Relaxed structures: LaY5Al2O12

Shear strain was applied to LaY5Al2O12 between [001] and [010]. The strain is the decrease of the right angle between them, in hundredths of a radian. Indices refer to the conventional cell of the ordered crystal (Cm). Only the atoms relaxed in the strained cells.

LaY5Al2O12 (Cm), +1.12% shear strain between [001] and [010], relaxed in r2SCAN (VASP):
20
Lattice="-0.0117 4.422 -5.6226 0.0612 4.4224 5.6226 5.4067 0.0303 0.001" pbc="T T T"
O 0.737 4.427 -5.135
Al 0.027 4.426 -3.502
O 3.681 4.438 -3.351
O 0.837 3.048 -2.726
O 0.844 5.805 -2.73
Y 5.244 1.722 -1.18
La 2.354 4.431 -1.205
Y 5.264 7.185 -1.173
O 3.85 2.99 -0.071
O 3.864 5.892 -0.09
O 1.084 2.976 0.179
O 1.098 5.877 0.196
Y 2.553 1.729 1.199
Y 5.057 4.448 1.212
Y 2.574 7.15 1.189
O 3.632 3.076 2.71
O 3.639 5.809 2.71
O 1.015 4.424 3.24
Al 2.78 4.443 3.454
O 3.496 4.445 5.085

LaY5Al2O12 (Cm), +1.12% shear strain between [001] and [010], relaxed in PBEsol (VASP):
20
Lattice="-0.0107 4.3946 -5.5864 0.0599 4.395 5.5864 5.3825 0.0301 0.0001" pbc="T T T"
O 0.746 4.4 -5.122
Al 0.026 4.4 -3.484
O 3.65 4.41 -3.321
O 0.846 3.018 -2.707
O 0.854 5.781 -2.711
Y 5.22 1.712 -1.173
La 2.338 4.404 -1.198
Y 5.241 7.141 -1.164
O 3.828 2.975 -0.07
O 3.842 5.852 -0.088
O 1.074 2.959 0.175
O 1.089 5.839 0.192
Y 2.542 1.718 1.188
Y 5.029 4.42 1.203
Y 2.563 7.106 1.178
O 3.625 3.045 2.691
O 3.633 5.784 2.691
O 0.993 4.396 3.212
Al 2.762 4.415 3.436
O 3.491 4.417 5.072

LaY5Al2O12 (Cm), +2.25% shear strain between [001] and [010], relaxed in r2SCAN (VASP):
20
Lattice="0.0132 4.4218 -5.6226 0.0861 4.4226 5.6226 5.4067 0.0609 0.001" pbc="T T T"
O 0.759 4.431 -5.136
Al 0.052 4.431 -3.502
O 3.706 4.454 -3.351
O 0.859 3.054 -2.724
O 0.874 5.81 -2.732
Y 5.259 1.754 -1.184
La 2.379 4.44 -1.205
Y 5.299 7.217 -1.169
O 3.868 3.009 -0.062
O 3.896 5.91 -0.099
O 1.102 2.98 0.171
O 1.131 5.882 0.204
Y 2.568 1.747 1.204
Y 5.082 4.474 1.212
Y 2.61 7.167 1.184
O 3.654 3.097 2.71
O 3.669 5.83 2.71
O 1.04 4.425 3.24
Al 2.805 4.464 3.454
O 3.518 4.468 5.086

LaY5Al2O12 (Cm), +2.25% shear strain between [001] and [010], relaxed in PBEsol (VASP):
20
Lattice="0.0141 4.3944 -5.5864 0.0848 4.3952 5.5864 5.3825 0.0606 0.0001" pbc="T T T"
O 0.768 4.404 -5.123
Al 0.05 4.404 -3.483
O 3.675 4.425 -3.321
O 0.868 3.023 -2.705
O 0.883 5.786 -2.713
Y 5.235 1.744 -1.176
La 2.363 4.413 -1.198
Y 5.276 7.173 -1.161
O 3.846 2.993 -0.06
O 3.874 5.87 -0.098
O 1.093 2.963 0.166
O 1.121 5.844 0.201
Y 2.556 1.736 1.194
Y 5.054 4.446 1.203
Y 2.599 7.123 1.173
O 3.646 3.066 2.691
O 3.662 5.805 2.691
O 1.018 4.396 3.211
Al 2.787 4.436 3.436
O 3.514 4.441 5.072

LaY5Al2O12 (Cm), +3.38% shear strain between [001] and [010], relaxed in r2SCAN (VASP):
20
Lattice="0.0381 4.4216 -5.6226 0.1111 4.4228 5.6226 5.4067 0.0915 0.001" pbc="T T T"
O 0.779 4.435 -5.137
Al 0.077 4.435 -3.502
O 3.731 4.47 -3.35
O 0.881 3.059 -2.722
O 0.903 5.815 -2.735
Y 5.275 1.786 -1.188
La 2.405 4.449 -1.205
Y 5.335 7.249 -1.165
O 3.887 3.027 -0.053
O 3.929 5.929 -0.108
O 1.121 2.984 0.162
O 1.164 5.886 0.212
Y 2.583 1.765 1.21
Y 5.108 4.5 1.213
Y 2.646 7.184 1.178
O 3.676 3.118 2.71
O 3.698 5.85 2.711
O 1.065 4.426 3.238
Al 2.829 4.485 3.454
O 3.539 4.49 5.087

LaY5Al2O12 (Cm), +3.38% shear strain between [001] and [010], relaxed in PBEsol (VASP):
20
Lattice="0.0389 4.3942 -5.5864 0.1096 4.3954 5.5864 5.3825 0.091 0.0001" pbc="T T T"
O 0.789 4.408 -5.124
Al 0.075 4.409 -3.483
O 3.7 4.44 -3.32
O 0.89 3.028 -2.703
O 0.912 5.791 -2.715
Y 5.25 1.776 -1.18
La 2.389 4.421 -1.198
Y 5.312 7.205 -1.156
O 3.865 3.012 -0.05
O 3.906 5.889 -0.108
O 1.111 2.967 0.157
O 1.154 5.848 0.209
Y 2.571 1.754 1.2
Y 5.079 4.472 1.203
Y 2.635 7.14 1.167
O 3.668 3.087 2.691
O 3.691 5.825 2.692
O 1.043 4.397 3.21
Al 2.811 4.457 3.435
O 3.534 4.464 5.073
